Trigonal PbSnZr2O6 from first principles

This crystal was built from BaCaTi2O6 (R3m; itself made from BaTiO3 by substitution) by replacing Ba by Pb, then replacing Ti by Zr, then replacing Ca by Sn.

We optimised the atoms and lattice with plane-wave PBEsol in VASP, keeping the symmetry. We then ran the hybrid HSE06@PBE (GPAW) on the result. For comparison we relaxed it with the machine-learned potential SevenNet-0.

Computing times, on virtual CPUs of a shared server
Method | k-points | One run
PBEsol (VASP) | 5×5×5 | not given
HSE06@PBE (GPAW) | 3×3×3 | 2.3 min on 4 CPUs
SevenNet-0 | n/a | under 1 s on 1 CPU
One run is the wall time to compute the 10-atom cell from scratch, at fixed geometry with those k-points, plus any analysis of its bands, orbitals and charges, which differs between methods.

The HSE06@PBE k-mesh misses a band edge, which was reached by a step of 0.82 eV along the PBEsol bands. Spin-orbit coupling is left out of the properties listed below, though the crystal holds Pb.

The crystal is trigonal (R3m). Its primitive cell in fractional coordinates:
a, b, c = 5.923, 5.923, 5.923 Å; α, β, γ = 59.48°, 59.48°, 59.48°
O 0.5063 0.0433 0.5063
O 0.0433 0.5063 0.5063
O 0.5063 0.5063 0.0433
O 0.0061 0.5341 0.0061
O 0.5341 0.0061 0.0061
O 0.0061 0.0061 0.5341
Sn 0.4617 0.4617 0.4617
Zr 0.7486 0.7486 0.7486
Zr 0.2449 0.2449 0.2449
Pb 0.9716 0.9716 0.9716

Zr has 6 O at 2.01 to 2.21 Å; Sn has 3 O at 2.24 Å; Pb has 3 O at 2.40 Å.

Property | Method and value
Band gap (eV) | PBEsol gives 2.56, HSE06@PBE gives 3.71
Formation energy (eV/atom) | PBEsol gives −2.568, SevenNet-0 gives −2.465
Volume per atom (Å³) | PBEsol gives 14.52, SevenNet-0 gives 15.30
Bulk modulus (GPa) | SevenNet-0 gives 102
Harmonic-mean electron mass (m_e) | PBEsol gives 0.380

In PBEsol the gap is direct; the valence edge is mainly O p and Sn s.

At 0 K, SevenNet-0 finds no imaginary vibration in a supercell of 80 atoms.